Computed properties of Pd7Al2Ga2 (P-6m2)

Pd7Al2Ga2 was built from Ni7Al2Si2 (P-6m2; itself made from Ni7Ga2Ge2 by substitution) by replacing Si by Ga, then replacing Ni by Pd.

Method
Structure relaxed by PBE in the program VASP. Relaxed separately: the machine-learned potential MACE-MPA-0.

Computing times, on virtual CPUs of a shared server
Method | k-points | One run
PBE (VASP) | 10×10×4 | 2.9 min on 2 CPUs
LAK (VASP) | 10×10×4 | 6.7 min on 8 CPUs
MACE-MPA-0 | n/a | under 1 s on 1 CPU
One run is the wall time to compute the 11-atom cell from scratch, at fixed geometry with those k-points, plus any analysis of its bands, orbitals and charges, which differs between methods.

A machine-learned potential finds that this structure, once disturbed, distorts and gains at least 39 meV per atom. The density of states is a broadened average over interpolated bands, and can be 20% or more from the value at the Fermi level itself.

Structure
The crystal is hexagonal (P-6m2). Its primitive cell in extended XYZ format, in Å:
11
Lattice="2.1416 -3.7093 0 2.1416 3.7093 0 0 0 10.9809" pbc="T T T"
Al 2.142 -1.236 0
Al 2.142 -1.236 5.49
Ga 2.142 1.236 2.77
Ga 2.142 1.236 8.211
Pd 0 0 1.391
Pd 0 0 6.797
Pd 0 0 4.184
Pd 0 0 9.59
Pd 2.142 -1.236 2.833
Pd 2.142 -1.236 8.148
Pd 2.142 1.236 0

Stability
At 0 K, MACE-MPA-0 finds it unstable, with imaginary vibration in a supercell of 44 atoms (down to 58i cm⁻¹).

Properties
Method | Formation energy (eV/atom) | Volume per atom (Å³) | Bulk modulus (GPa) | Density of states within 0.4 eV of E_F (states/eV per atom)
PBE | −0.603 | 15.86 | n/a | 0.38
MACE-MPA-0 | −0.619 | 15.92 | 130 | n/a

It has no band gap in PBE.